Relaxed structures: Rb2ClBr

Films of Rb2ClBr with (110) faces were cut to different thicknesses. Each has the bulk's composition, and bare surfaces. The in-plane lattice was held at the bulk's, and all atoms relaxed.

The (110) surface of Rb2ClBr (P4/mmm), 5.8 Å film, relaxed in PBE (Quantum ESPRESSO):
8
Lattice="5.7956 0 0 0 8.2035 0 0 0 15.8978" pbc="T T F"
Br 0 0 6.428
Rb 2.898 2.11 6.6
Cl 0 4.102 6.613
Rb 2.898 6.094 6.6
Rb 0 2.11 9.298
Cl 2.898 4.102 9.285
Rb 0 6.094 9.298
Br 2.898 0 9.47

The (110) surface of Rb2ClBr (P4/mmm), 8.7 Å film, relaxed in PBE (Quantum ESPRESSO):
12
Lattice="5.7956 0 0 0 8.2035 0 0 0 18.7956" pbc="T T F"
Br 0 0 6.392
Rb 2.898 2.114 6.577
Cl 0 4.102 6.643
Rb 2.898 6.09 6.577
Br 2.898 0 9.398
Rb 0 2.121 9.398
Cl 2.898 4.102 9.398
Rb 0 6.082 9.398
Rb 2.898 2.114 12.218
Cl 0 4.102 12.153
Rb 2.898 6.09 12.218
Br 0 0 12.403

The (110) surface of Rb2ClBr (P4/mmm), 11.6 Å film, relaxed in PBE (Quantum ESPRESSO):
16
Lattice="5.7956 0 0 0 8.2035 0 0 0 21.6934" pbc="T T F"
Br 0 0 6.384
Rb 2.898 2.111 6.581
Cl 0 4.102 6.649
Rb 2.898 6.092 6.581
Br 2.898 0 9.381
Rb 0 2.123 9.38
Cl 2.898 4.102 9.411
Rb 0 6.08 9.38
Br 0 0 12.313
Rb 2.898 2.123 12.313
Cl 0 4.102 12.282
Rb 2.898 6.08 12.313
Cl 2.898 4.102 15.045
Rb 0 2.111 15.113
Rb 0 6.092 15.113
Br 2.898 0 15.309

The (110) surface of Rb2ClBr (P4/mmm), 14.5 Å film, relaxed in PBE (Quantum ESPRESSO):
20
Lattice="5.7956 0 0 0 8.2035 0 0 0 24.5913" pbc="T T F"
Br 0 0 6.378
Rb 2.898 2.11 6.577
Rb 2.898 6.093 6.577
Cl 0 4.102 6.652
Br 2.898 0 9.373
Rb 0 2.12 9.384
Cl 2.898 4.102 9.42
Rb 0 6.083 9.384
Br 0 0 12.296
Rb 2.898 2.128 12.296
Cl 0 4.102 12.296
Rb 2.898 6.075 12.296
Br 2.898 0 15.218
Rb 0 2.12 15.207
Cl 2.898 4.102 15.171
Rb 0 6.083 15.207
Cl 0 4.102 17.939
Rb 2.898 2.11 18.014
Rb 2.898 6.093 18.014
Br 0 0 18.214
